Computed properties of NaFeAsO4 (Pnma)

This crystal was built from NaMnAsO4 (Pnma) by replacing Mn by Fe.

How was it computed?
PBE: plane-wave DFT (our DFT code), gave the structure
HSEsol: hybrid DFT (our DFT code), at the PBE geometry
PBEsol+U: local-orbital DFT (SIESTA; U = 4.5 eV on Fe 3d, U = 3.5 eV on Mn 3d), at the PBE geometry
SevenNet-0: machine-learned potential, relaxed for itself

Computing times, on virtual CPUs of a shared Intel Xeon (Granite Rapids) server
Method | k-points | One run
PBE (our DFT code) | 2×4×4 | 2.7 min on 2 CPUs
PBEsol+U (SIESTA) | 2×4×4 | not given
r2SCAN (our DFT code) | 2×4×4 | 2.2 min on 8 CPUs
HSEsol (our DFT code) | 1×2×3 | 8.5 min on 6 CPUs
SevenNet-0 | n/a | under 1 s on 1 CPU
One run is the wall time to compute the 28-atom cell from scratch, at fixed geometry with those k-points, plus any analysis of its bands, orbitals and charges, which differs between methods.

Bulk NaFeAsO4 was computed with parallel spins. At its relaxed geometry under PBE, the lower of two antiparallel starts ends about 30 meV per magnetic atom lower, so the moment, gap and stability given are not the ground state's.

Where are the atoms?
Orthorhombic, Pnma (No. 62), with a = 10.783 Å, b = 6.341 Å, c = 5.208 Å
O 8d (0.1796, 0.038, 0.699), 4c (0.1124, 1/4, 0.224), 4c (0.0438, 3/4, 0.333)
Na 4a (0, 0, 0)
Fe 4c (0.2861, 1/4, 0.024)
As 4c (0.1063, 1/4, 0.551)

Na has 6 O at 2.31 to 2.50 Å; Fe has 6 O at 2.08 to 2.45 Å; As has 4 O at 1.70 to 1.74 Å.

What does the calculation predict?
Property | Method and value
Band gap (eV) | PBE gives 0.12, HSEsol gives 2.17, PBEsol+U gives 1.15
Formation energy (eV/atom) | PBE gives −1.326
Spin moment per atom (μB) | PBE gives 0.57, HSEsol gives 0.57, PBEsol+U gives 0.57
Volume per atom (Å³) | PBE gives 12.72, SevenNet-0 gives 13.00
Bulk modulus (GPa) | SevenNet-0 gives 67
Harmonic-mean electron mass (m_e) | PBEsol+U gives 0.390
Highest TO phonon at Γ (cm⁻¹) | PBE gives 769, SevenNet-0 gives 787

The PBE gap is so narrow that the bands may be crossed or inverted.

What is known of its stability?
At 0 K, PBE finds it unstable against strain.